Relaxed structures: CuZrWO6

Biaxial strain was applied to CuZrWO6 in the (110) plane. Positive strain is tensile. The atoms and the rest of the lattice relaxed, so that the only stress is the imposed one.

CuZrWO6 (P42nm), -1% biaxial strain in the (110) plane, spin-polarized, relaxed in PBEsol (GPAW):
{"group": "Cmm2", "cell": {"a": 6.677, "b": 6.791, "c": 9.017}, "sites": [["Cu", "2a", 0, 0, 0.001], ["Cu", "2b", 0, 0.5, 0.5015], ["O", "4d", 0.1903, 0, 0.827], ["O", "4d", 0.1923, 0, 0.5123], ["O", "4d", 0.2103, 0, 0.1646], ["O", "4e", 0, 0.2853, 0.6672], ["O", "4e", 0, 0.3081, 0.3235], ["O", "4e", 0, 0.3113, 0.0114], ["W", "2a", 0, 0, 0.6652], ["W", "2b", 0, 0.5, 0.1644], ["Zr", "2a", 0, 0, 0.3284], ["Zr", "2b", 0, 0.5, 0.8274]]}

CuZrWO6 (P42nm), +1% biaxial strain in the (110) plane, spin-polarized, relaxed in PBEsol (GPAW):
{"group": "Cmm2", "cell": {"a": 6.687, "b": 6.812, "c": 9.199}, "sites": [["Cu", "2a", 0, 0, 0.9978], ["Cu", "2b", 0, 0.5, 0.4992], ["O", "4d", 0.1898, 0.5, 0.6752], ["O", "4d", 0.1918, 0.5, 0.987], ["O", "4d", 0.2095, 0.5, 0.3342], ["O", "4e", 0, 0.1873, 0.4882], ["O", "4e", 0, 0.1921, 0.1801], ["O", "4e", 0, 0.2151, 0.83], ["W", "2a", 0, 0, 0.3361], ["W", "2b", 0, 0.5, 0.835], ["Zr", "2a", 0, 0, 0.6712], ["Zr", "2b", 0, 0.5, 0.1713]]}

CuZrWO6 (P42nm), +2% biaxial strain in the (110) plane, spin-polarized, relaxed in PBEsol (GPAW):
{"group": "Cmm2", "cell": {"a": 6.619, "b": 6.88, "c": 9.29}, "sites": [["Cu", "2a", 0, 0, 0.9949], ["Cu", "2b", 0, 0.5, 0.5004], ["O", "4d", 0.1886, 0.5, 0.6737], ["O", "4d", 0.1951, 0.5, 0.9862], ["O", "4d", 0.2062, 0.5, 0.3361], ["O", "4e", 0, 0.1847, 0.4887], ["O", "4e", 0, 0.1944, 0.1858], ["O", "4e", 0, 0.2193, 0.8256], ["W", "2a", 0, 0, 0.3366], ["W", "2b", 0, 0.5, 0.8344], ["Zr", "2a", 0, 0, 0.6696], ["Zr", "2b", 0, 0.5, 0.1719]]}

CuZrWO6 (P42nm), +2% biaxial strain in the (110) plane, other dimensions held, spin-polarized, relaxed in PBEsol (GPAW):
{"group": "Cmm2", "cell": {"a": 6.745, "b": 6.88, "c": 9.29}, "sites": [["Cu", "2a", 0, 0, 0.9977], ["Cu", "2b", 0, 0.5, 0.4996], ["O", "4d", 0.1898, 0.5, 0.6767], ["O", "4d", 0.19, 0.5, 0.9864], ["O", "4d", 0.2098, 0.5, 0.3328], ["O", "4e", 0, 0.1848, 0.4877], ["O", "4e", 0, 0.1923, 0.1823], ["O", "4e", 0, 0.2162, 0.828], ["W", "2a", 0, 0, 0.3361], ["W", "2b", 0, 0.5, 0.835], ["Zr", "2a", 0, 0, 0.6715], ["Zr", "2b", 0, 0.5, 0.1722]]}
